Crystal record: Co4Ni3Cu (Pmmm)

The starting structure is that of Ni (Fm-3m), with 1/2 of the Ni replaced by Co and 1/8 of the Ni replaced by Cu in one ordered arrangement.

We optimised the atoms and lattice with plane-wave LDA, keeping the symmetry. We then ran r2SCAN+rVV10 on the result. For comparison we relaxed it with the machine-learned potential PET-OMat-S.

Computing times, on virtual CPUs of a shared Intel Xeon (Granite Rapids) server
Method | k-points | One run
LDA | 12×11×6 | 2.2 min on 8 CPUs
r2SCAN+rVV10 | 12×11×6 | 2 min on 8 CPUs
PET-OMat-S | n/a | under 1 s on 1 CPU
One run is the wall time to compute the 8-atom cell from scratch, at fixed geometry with those k-points, plus any analysis of its bands, orbitals and charges, which differs between methods.

The density of states is a broadened average over interpolated bands, and can be 20% or more from the value at the Fermi level itself. The spins were started parallel, and another order may lie lower.

The crystal is orthorhombic (Pmmm). Its primitive cell in POSCAR format:
Co4Ni3Cu
1.0
0 3.3994 0
3.5124 0 0
0 0 -6.8042
Co Ni Cu
4 3 1
Direct
0 0.5 0
0 0.5 0.5
0.5 0.5 0.7477
0.5 0.5 0.2523
0 0 0.7455
0 0 0.2545
0.5 0 0.5
0.5 0 0

Property | LDA | PET-OMat-S | r2SCAN+rVV10
Formation energy (eV/atom) | 0.065 | 0.058 | n/a
Spin moment per atom (μB) | 1.03 | n/a | 1.19
Volume per atom (Å³) | 10.16 | 10.96 | n/a
Bulk modulus (GPa) | n/a | 189 | n/a
Density of states at E_F (states/eV per atom) | 1.20 | n/a | 0.69

It has no band gap in LDA, and the states at the Fermi level are mainly Co d and Ni d.

At 0 K, PET-OMat-S finds no imaginary vibration in a supercell of 32 atoms. In LDA it is unstable against its elements.